Hexagonal Zn7Ni from first principles

This crystal was derived from Mg7Ni (P-6m2) by replacing Mg by Zn.

Structure relaxed by PBEsol in our DFT code. Relaxed separately: the machine-learned potential MACE-MPA-0.

Computing times, on virtual CPUs of a shared AMD EPYC server
Method | k-points | One run
PBEsol (our DFT code) | 7×7×7 | 26 s on 1 CPU
r2SCAN (our DFT code) | 7×7×7 | 45 s on 1 CPU
TM (VASP) | 7×7×7 | not given
HSE06 (our DFT code) | 6×6×6 | 75 s on 4 CPUs
MACE-MPA-0 | n/a | under 1 s on 1 CPU
One run is the wall time to compute the 8-atom cell from scratch, at fixed geometry with those k-points, plus any analysis of its bands, orbitals and charges, which differs between methods.

PBEsol: This metal's shear constants change too much with the k-mesh or smearing to give. The properties listed below are for a state with no moment on Ni. The resistivity is only the part that phonons cause in a perfect, ordered crystal, by the Boltzmann equation with harmonic phonons and no thermal expansion. In tests, half of 74 compounds measured 1.1 to 2 times r2SCAN's value, or 1.2 to 2.1 times PBEsol's, in part from their defects. A quarter measured more, carbides often several times as much, and a few about a third less than was computed. The mean over directions is the inverse of the mean conductivity, and is near a polycrystal's value.

data_Zn7Ni
_symmetry_space_group_name_H-M 'P-6m2'
_symmetry_Int_Tables_number 187
_cell_length_a 5.369
_cell_length_b 5.369
_cell_length_c 4.203
_cell_angle_alpha 90
_cell_angle_beta 90
_cell_angle_gamma 120
loop_
_atom_site_label
_atom_site_fract_x
_atom_site_fract_y
_atom_site_fract_z
Zn1 0.6667 0.3333 0
Zn2 0.1612 0.3223 0
Zn3 0.0011 0.5005 0.5
Ni1 0 0 0.5

Property | Method and value
Formation energy (eV/atom) | PBEsol gives −0.087, MACE-MPA-0 gives −0.081
Volume per atom (Å³) | PBEsol gives 13.12, MACE-MPA-0 gives 13.84
Resistivity from phonons at 300 K (mean over directions), in μΩ cm | PBEsol gives 6.0
Bulk modulus (GPa) | PBEsol gives 114, MACE-MPA-0 gives 88

It has no band gap in PBEsol, and the states at the Fermi level are mainly Zn p and Ni d. It has none in HSE06 either.

At 0 K, PBEsol finds no imaginary vibration in a supercell of 96 atoms.